Relaxed structures: BaIr4Si4

In BaIr4Si4, one Si atom in 12 was replaced by Al or Sb. All runs used one cell of 27 atoms, in which the atoms and the lattice relaxed.

BaIr4Si4 (I4/m), relaxed in PBEsol:
{"group": "I4/m", "cell": {"a": 8.749, "c": 4.095}, "sites": [["Ba", "2a", 0, 0, 0], ["Ir", "8h", 0.0868, 0.6449, 0.5], ["Si", "8h", 0.1679, 0.2775, 0.5]]}

BaIr4Si4 (I4/m), relaxed in HSE03:
{"group": "I4/m", "cell": {"a": 8.779, "c": 4.082}, "sites": [["Ba", "2a", 0, 0, 0], ["Ir", "8h", 0.0873, 0.6467, 0.5], ["Si", "8h", 0.1672, 0.2778, 0.5]]}

BaIr4Si4 (I4/m), relaxed in HSE06:
{"group": "I4/m", "cell": {"a": 8.774, "c": 4.077}, "sites": [["Ba", "2a", 0, 0, 0], ["Ir", "8h", 0.0872, 0.6467, 0.5], ["Si", "8h", 0.1672, 0.2778, 0.5]]}

Al substituting for Si in BaIr4Si4 (I4/m), 1 in 12, relaxed in r2SCAN:
27
Lattice="-4.3998 4.3997 6.1454 4.3998 -4.3997 6.1454 4.4168 4.4168 6.1454" pbc="T T T"
Si 2.893 -1.954 4.118
Ba -0.013 0.019 4.077
Si 1.966 2.934 4.096
Ir 3.192 -0.72 6.145
Si 2.452 1.487 6.145
Si -1.45 2.459 6.145
Ir 0.782 3.143 6.145
Ba -4.39 4.399 6.145
Si 2.893 -1.954 8.173
Ir 5.154 -1.311 8.187
Ba -0.013 0.019 8.213
Ir 3.662 1.316 8.191
Si 1.966 2.934 8.195
Ir -1.279 3.643 8.208
Si -1.946 5.881 8.202
Ir 1.277 5.154 8.268
Ir 3.12 -0.757 10.228
Ir 5.677 0.754 10.168
Si 2.453 1.481 10.234
Ir 0.754 3.089 10.249
Ir -0.738 5.716 10.245
Si 1.507 6.383 10.259
Ir 3.599 1.236 12.291
Al 5.878 1.972 12.291
Si 1.967 2.918 12.291
Ir 1.334 5.174 12.291
Si 1.507 6.383 14.322

Al substituting for Si in BaIr4Si4 (I4/m), 1 in 12, relaxed in PBEsol:
27
Lattice="-4.3657 4.3667 6.1622 4.3657 -4.3667 6.1622 4.3856 4.3866 6.1622" pbc="T T T"
Si 2.868 -1.938 4.131
Ba -0.015 0.025 4.084
Si 1.953 2.912 4.109
Ir 3.191 -0.717 6.162
Si 2.434 1.479 6.162
Si -1.441 2.44 6.162
Ir 0.78 3.139 6.162
Si 2.868 -1.938 8.193
Ir 5.119 -1.278 8.21
Ba -0.015 0.025 8.241
Ir 3.632 1.283 8.213
Si 1.953 2.912 8.216
Ir -1.248 3.611 8.232
Ir 1.248 5.121 8.289
Ir 5.614 0.755 10.198
Ir 3.118 -0.756 10.255
Si 2.44 1.474 10.261
Ir 0.754 3.089 10.276
Ir -0.734 5.65 10.274
Si 1.499 6.337 10.287
Ba 0.01 0.002 12.324
Ir 3.568 1.202 12.324
Al 5.83 1.971 12.324
Si 1.954 2.894 12.324
Ir 1.309 5.139 12.324
Si 2.44 1.474 14.388
Si 1.499 6.337 14.362

Al substituting for Si in BaIr4Si4 (I4/m), 1 in 12, relaxed in HSE03:
27
Lattice="-4.3774 4.3803 6.1482 4.3774 -4.3803 6.1482 4.3973 4.4002 6.1482" pbc="T T T"
Si 2.881 -1.939 4.121
Ba -0.014 0.022 4.078
Si 1.953 2.927 4.097
Ir 3.185 -0.721 6.148
Si 2.445 1.479 6.148
Si -1.438 2.451 6.148
Ir 0.786 3.137 6.148
Si 2.881 -1.939 8.175
Ir 5.137 -1.297 8.19
Ba -0.014 0.022 8.219
Ir 3.637 1.301 8.195
Si 1.953 2.927 8.199
Ir -1.264 3.619 8.212
Si -1.929 5.852 8.206
Ir 1.264 5.141 8.272
Ir 3.113 -0.762 10.232
Ir 5.642 0.761 10.173
Si 2.448 1.471 10.238
Ir -0.74 5.682 10.25
Ir 0.759 3.083 10.255
Si 1.497 6.353 10.264
Ba 0.01 0.003 12.296
Ir 3.574 1.221 12.296
Al 5.845 1.967 12.296
Si 1.956 2.909 12.296
Ir 1.324 5.16 12.296
Si 1.497 6.353 14.329

Al substituting for Si in BaIr4Si4 (I4/m), 1 in 12, relaxed in HSE06:
27
Lattice="-4.3742 4.3777 6.1416 4.3742 -4.3777 6.1416 4.3945 4.398 6.1416" pbc="T T T"
Si 2.878 -1.937 4.117
Ba -0.014 0.023 4.073
Si 1.951 2.925 4.093
Ir 3.183 -0.72 6.142
Si 2.445 1.48 6.142
Si -1.437 2.45 6.142
Ir 0.786 3.137 6.142
Si 2.878 -1.937 8.167
Ir 5.133 -1.295 8.18
Ba -0.014 0.023 8.21
Ir 3.635 1.299 8.187
Si 1.951 2.925 8.191
Ir -1.262 3.617 8.203
Si -1.927 5.849 8.197
Ir 1.263 5.138 8.263
Ir 3.112 -0.761 10.222
Ir 5.637 0.76 10.162
Si 2.447 1.471 10.227
Ir 0.759 3.083 10.245
Ir -0.739 5.677 10.238
Si 1.497 6.349 10.253
Ba 0.009 0.003 12.283
Ir 3.573 1.219 12.283
Al 5.842 1.966 12.283
Si 1.955 2.907 12.283
Ir 1.322 5.156 12.283
Si 1.497 6.349 14.313

Sb substituting for Si in BaIr4Si4 (I4/m), 1 in 12, relaxed in r2SCAN:
27
Lattice="-4.4392 4.4114 6.2392 4.4392 -4.4114 6.2392 4.4473 4.4195 6.2392" pbc="T T T"
Si 1.989 2.912 4.181
Ir 3.262 -0.742 6.239
Si 2.519 1.47 6.239
Si -1.458 2.467 6.239
Ir 0.801 3.076 6.239
Ba 4.438 4.411 6.239
Ir 5.236 -1.284 8.343
Ir 3.688 1.306 8.32
Si 1.989 2.912 8.297
Ir -1.319 3.653 8.302
Si 3.018 -1.942 8.38
Si -1.999 5.888 8.364
Ir 1.407 5.156 8.459
Ir 5.847 0.744 10.258
Si -1.421 2.469 10.338
Ir 3.121 -0.758 10.416
Si 2.44 1.476 10.354
Ir 0.797 3.127 10.375
Ba 4.403 4.447 10.366
Ir -0.751 5.717 10.398
Si 1.494 6.408 10.442
Ir 3.436 1.212 12.478
Sb 5.799 1.996 12.478
Si 1.878 2.931 12.478
Ir 1.321 5.208 12.478
Si 1.494 6.408 14.515
Ba 4.403 4.447 14.591

Sb substituting for Si in BaIr4Si4 (I4/m), 1 in 12, relaxed in PBEsol:
27
Lattice="-4.4014 4.3684 6.2594 4.4014 -4.3684 6.2594 4.4153 4.3823 6.2594" pbc="T T T"
Si 1.968 2.886 4.195
Ir 3.262 -0.739 6.259
Si 2.506 1.466 6.259
Si -1.443 2.448 6.259
Ir 0.801 3.081 6.259
Ba 4.401 4.372 6.259
Ir 3.659 1.275 8.346
Si 1.968 2.886 8.324
Ir -1.266 3.606 8.336
Si 2.987 -1.926 8.398
Ir 5.199 -1.251 8.369
Si -1.971 5.83 8.39
Ir 1.364 5.12 8.478
Ir 5.765 0.751 10.3
Ir 3.136 -0.762 10.442
Si 2.431 1.461 10.388
Si -1.415 2.443 10.381
Ir 0.797 3.117 10.409
Ba 4.364 4.417 10.391
Ir -0.742 5.643 10.432
Si 1.493 6.351 10.474
Ir 3.404 1.163 12.519
Sb 5.737 2.01 12.519
Si 1.861 2.893 12.519
Ir 1.303 5.166 12.519
Ba 4.364 4.417 14.647
Si 1.493 6.351 14.564

Sb substituting for Si in BaIr4Si4 (I4/m), 1 in 12, relaxed in HSE03:
27
Lattice="-4.4087 4.3841 6.2596 4.4087 -4.3841 6.2596 4.4186 4.3941 6.2596" pbc="T T T"
Si 1.967 2.9 4.193
Ir 3.241 -0.746 6.26
Si 2.507 1.462 6.26
Si -1.443 2.464 6.26
Ir 0.807 3.08 6.26
Ba 4.41 4.38 6.26
Ir 3.653 1.287 8.344
Si 1.967 2.9 8.327
Ir -1.29 3.618 8.334
Si 2.999 -1.924 8.402
Ir 5.211 -1.265 8.368
Si -1.973 5.847 8.391
Ir 1.383 5.138 8.484
Ir 5.791 0.754 10.295
Ir 3.118 -0.766 10.445
Si 2.436 1.463 10.388
Si -1.41 2.461 10.377
Ir 0.803 3.119 10.411
Ba 4.373 4.424 10.396
Ir -0.756 5.671 10.435
Si 1.484 6.363 10.476
Ir 3.405 1.189 12.519
Sb 5.756 1.976 12.519
Si 1.858 2.912 12.519
Ir 1.308 5.186 12.519
Ba 4.373 4.424 14.643
Si 1.484 6.363 14.562

Sb substituting for Si in BaIr4Si4 (I4/m), 1 in 12, relaxed in HSE06:
27
Lattice="-4.4025 4.3799 6.2576 4.4025 -4.3799 6.2576 4.4131 4.3906 6.2576" pbc="T T T"
Si 1.963 2.898 4.191
Ir 3.235 -0.744 6.258
Si 2.503 1.462 6.258
Si -1.442 2.464 6.258
Ir 0.807 3.081 6.258
Ba 4.405 4.375 6.258
Ir 3.647 1.284 8.341
Si 1.963 2.898 8.325
Ir -1.287 3.614 8.332
Si 2.994 -1.921 8.399
Ir 5.204 -1.261 8.364
Si -1.968 5.842 8.387
Ir 1.379 5.134 8.48
Ir 5.781 0.754 10.292
Ir 3.116 -0.766 10.441
Si 2.434 1.462 10.385
Si -1.408 2.459 10.374
Ir 0.802 3.118 10.408
Ba 4.368 4.42 10.392
Ir -0.755 5.664 10.432
Si 1.483 6.356 10.473
Ir 3.403 1.186 12.515
Sb 5.751 1.973 12.515
Si 1.857 2.908 12.515
Ir 1.306 5.181 12.515
Ba 4.368 4.42 14.638
Si 1.483 6.356 14.558
